Crystal record: Sc3SiTe2 (Immm)

This crystal was built from Sc3SiSe2 (Immm) by replacing Se by Te.

Method
r2SCAN: meta-GGA DFT (our DFT code), gave the structure
HSE06: hybrid DFT (our DFT code), relaxed for itself
PBEsol: plane-wave DFT (our DFT code), relaxed for itself
PET-OMAD-S: machine-learned potential, relaxed for itself

Computing times, on virtual CPUs of a shared AMD EPYC server
Method | k-points | One run
r2SCAN (our DFT code) | 9×9×9 | 84 s on 1 CPU
r2SCAN (VASP) | 9×9×9 | not given
PBEsol (our DFT code) | 9×9×9 | 44 s on 1 CPU
SCAN (VASP) | 9×9×9 | not given
HSE06 (our DFT code) | 7×7×7 | 60 s on 6 CPUs
PET-OMAD-S | n/a | under 1 s on 1 CPU
One run is the wall time to compute the 6-atom cell from scratch, at fixed geometry with those k-points, plus any analysis of its bands, orbitals and charges, which differs between methods.

HSE06 tends to make a metal's bands too wide and its moments too large, so a GGA is often nearer to measurement. The density of states is a broadened average over interpolated bands, and can be 20% or more from the value at the Fermi level itself.

Properties
Property | Method and value
Formation energy (eV/atom) | r2SCAN gives −1.198, HSE06 gives −1.193, PBEsol gives −1.081, PET-OMAD-S gives −1.101
Volume per atom (Å³) | r2SCAN gives 23.93, HSE06 gives 23.64, PBEsol gives 22.93, PET-OMAD-S gives 22.92
Bulk modulus (GPa) | HSE06 gives 72, PBEsol gives 73, PET-OMAD-S gives 71
Density of states at E_F (states/eV per atom) | r2SCAN gives 0.40, HSE06 gives 0.33, PBEsol gives 0.39
Shear modulus (GPa) | HSE06 gives 45, PBEsol gives 44, PET-OMAD-S gives 47
Debye temperature from elasticity (K) | HSE06 gives 349, PBEsol gives 342, PET-OMAD-S gives 355

It has no band gap in r2SCAN, and the states at the Fermi level are mainly Sc d. It has none in HSE06 either.

Stability
At 0 K, r2SCAN finds no imaginary vibration at the zone centre.

Structure
data_Sc3SiTe2
_symmetry_space_group_name_H-M 'Immm'
_symmetry_Int_Tables_number 71
_cell_length_a 4.044
_cell_length_b 5.716
_cell_length_c 12.426
_cell_angle_alpha 90
_cell_angle_beta 90
_cell_angle_gamma 90
loop_
_atom_site_label
_atom_site_fract_x
_atom_site_fract_y
_atom_site_fract_z
Si1 0 0.5 0
Sc1 0 0 0
Sc2 0 0 0.3585
Te1 0.5 0 0.1735